Magnetic moments of Nd3Ni6Ga2 (Im-3m)

The starting structure is Materials Project mp-1190620.

VASP relaxed the atoms and the lattice in PBE, with PBE PAW potentials (Ni_pv, Ga_d, Nd_3), a 520 eV cutoff, Gaussian smearing of 0.1 eV and 4×4×4 k-points along the computed cell's own vectors. The spins are collinear and spin–orbit coupling is left out, so no moment has an orbital part. An atom's moment is the part within a sphere round it, so the atoms' moments needn't add up to the cell's.

Computing times, on virtual CPUs of a shared Intel Xeon server
Method | k-points | Work | Runs | Total CPU time
PBE (VASP) | 4×4×4 | 1 cell of 22 atoms, relaxed | 4 | 4.3 h
A total includes any relaxation, mostly from another method's geometry, and further runs for band edges, spin states, other properties or references, whose cells and meshes can differ.

The 4f electrons of Nd are frozen in the core, as in Nd³⁺, so no computed moment includes theirs. By Hund's rules the free ion has 3.27 μB, from spin and orbit together, and a crystal's field can lower that. The PBE formation energy is against the pure elements, each relaxed by the same method, and has no fitted corrections. In a test on known compounds, such values lay typically 0.05 eV per atom from measured enthalpies, and over 0.18 in one case of ten. It doesn't show whether the crystal is stable against other compounds.

The crystal is cubic, Im-3m (No. 229), with a = 9.043 Å. These and the sites are of the conventional cell, and the computed one has 22 atoms.

Element | Site | Position | Spin moment in PBE, without the 4f electrons of Nd (μB)
Ni | 24h | 0, 0.3360, 0.3360 | 0.00
Ga | 8c | 1/4, 1/4, 1/4 | 0.00
Nd | 12e | 0, 0, 0.2896 | 0.00

Net spin moment of the 22-atom cell, without the 4f electrons of Nd: PBE gives 0.00 μB
Formation energy: PBE gives −0.455 eV/atom
Volume: PBE gives 16.81 Å³ per atom

In PBE the state given has no atom with a moment of 0.1 μB or more, and no gap or one of under 0.1 eV. Its spins started with sizes of 1.5 μB on Ni. The crystal was first relaxed from a start with parallel spins, and two other patterns of signs were then tried at that geometry. Both ended with much the same moments as the first. An order that wasn't tried may lie lower. The relaxation kept the symmetry of the atoms and their starting spins. Any distortions of under 0.02 Å were then averaged out.